Computed properties of CaMg2I6 (C2/m)

The starting structure is that of MgI2 (P-3m1), with 1/3 of the Mg replaced by Ca in one ordered arrangement.

We optimised the atoms and lattice with plane-wave PBE+D3(BJ) in GPAW, keeping the symmetry. We then ran the hybrid HSE03 (VASP) on the result. For comparison we relaxed it with the machine-learned potential MACE-MPA-0+D3(BJ).

Computing times, on virtual CPUs of a shared server
Method | k-points | One run
PBE+D3(BJ) (GPAW) | 6×6×3 | 4 min on 8 CPUs
HSE03 (VASP) | 4×4×2 | not given
MACE-MPA-0+D3(BJ) | n/a | under 1 s on 1 CPU
One run is the wall time to compute the 9-atom cell from scratch, at fixed geometry with those k-points, plus any analysis of its bands, orbitals and charges, which differs between methods.

Spin-orbit coupling is left out of the properties listed below, though the crystal holds I. The formation energy's elemental references include the I2 molecule.

The crystal is monoclinic (C2/m). Its primitive cell in extended XYZ format, in Å:
9
Lattice="0 -4.2147 0 -7.7748 2.1074 -0.1466 2.7619 0 -9.6825" pbc="T T T"
Mg -1.709 0 -3.309
Mg -3.304 -2.107 -6.52
Ca 0 -2.107 0
I -4.251 0 -4.716
I -6.838 -2.107 -2.194
I 1.825 0 -7.635
I -0.762 -2.107 -5.113
I -2.713 -2.107 -1.516
I -2.3 0 -8.313

Property | Method and value
Band gap (eV) | PBE+D3(BJ) gives 3.48, HSE03 gives 4.25
Formation energy (eV/atom) | PBE+D3(BJ) gives −1.575, MACE-MPA-0+D3(BJ) gives −1.589
Volume per atom (Å³) | PBE+D3(BJ) gives 35.44, MACE-MPA-0+D3(BJ) gives 35.80
Bulk modulus (GPa) | MACE-MPA-0+D3(BJ) gives 16
Shear modulus (GPa) | MACE-MPA-0+D3(BJ) gives 9

In PBE+D3(BJ) the valence edge is mainly I p; the conduction edge is mainly Ca d and Mg s.

At 0 K, PBE+D3(BJ) in the program VASP finds no imaginary vibration at the zone centre.